Monoclinic Mo4Mn5CrNi2 from first principles

This crystal was modelled from Mo2Cr3Fe (R-3m) by replacing 83.3% of the Cr by Mn in an ordered pattern, then replacing Fe by Ni.

The DFT code relaxed the cell in r2SCAN, with the DFT code's soft PAW datasets, plane waves to 500 eV, Gaussian smearing of 0.1 eV. A copy was also relaxed with the hybrid HSE06 and PBEsol.

Computing times, on virtual CPUs of a shared AMD EPYC server
Method | k-points | One run
r2SCAN | 7×7×4 | 2.4 min on 1 CPU
PBEsol | 7×7×4 | 77 s on 1 CPU
r2SCAN (second run) | 7×7×4 | 86 s on 1 CPU
HSE06 | 7×7×4 | 88 s on 6 CPUs
One run is the wall time to compute the 12-atom cell from scratch, at fixed geometry with those k-points, plus any analysis of its bands, orbitals and charges, which differs between methods.

The properties listed below are for a state with no moment on Cr, Mn or Ni. The formation energy's elemental references include antiferromagnetic fcc Mn. HSE06 tends to make a metal's bands too wide and its moments too large, so a GGA is often nearer to measurement. The density of states is a broadened average over interpolated bands, and can be 20% or more from the value at the Fermi level itself. A review of the runs doubts the formation energy from r2SCAN and r2SCAN (second run), as a missing or small moment may come from starting with too little spin, or none.

data_Mo4Mn5CrNi2
_symmetry_space_group_name_H-M 'C2/m'
_symmetry_Int_Tables_number 12
_cell_length_a 7.98
_cell_length_b 4.617
_cell_length_c 8.36
_cell_angle_alpha 90
_cell_angle_beta 108.68
_cell_angle_gamma 90
loop_
_atom_site_label
_atom_site_fract_x
_atom_site_fract_y
_atom_site_fract_z
Mn1 0.25 0.25 0
Mn2 0.25 0.25 0.5
Mn3 0 0 0
Cr1 0 0.5 0.5
Ni1 0.2487 0 0.2489
Mo1 0.0609 0 0.6874
Mo2 0.5638 0 0.1855

Formation energy (eV/atom): r2SCAN gives 0.162, PBEsol gives −0.088
Volume per atom (Å³): r2SCAN gives 12.16, HSE06 gives 11.96, PBEsol gives 12.00
Bulk modulus (GPa): r2SCAN gives 292, HSE06 gives 302, PBEsol gives 296
Density of states within 0.4 eV of E_F (states/eV per atom): r2SCAN gives 0.94, HSE06 gives 0.64, PBEsol gives 1.02

It has no band gap in r2SCAN, and the states at the Fermi level are mainly Mn d and Mo d. It has none in HSE06 either. The machine-learned potential SevenNet-l3i5 disagrees on the bulk modulus, giving 198 GPa.

At 0 K, PBEsol finds no imaginary vibration at the zone centre. In r2SCAN it is unstable against its elements.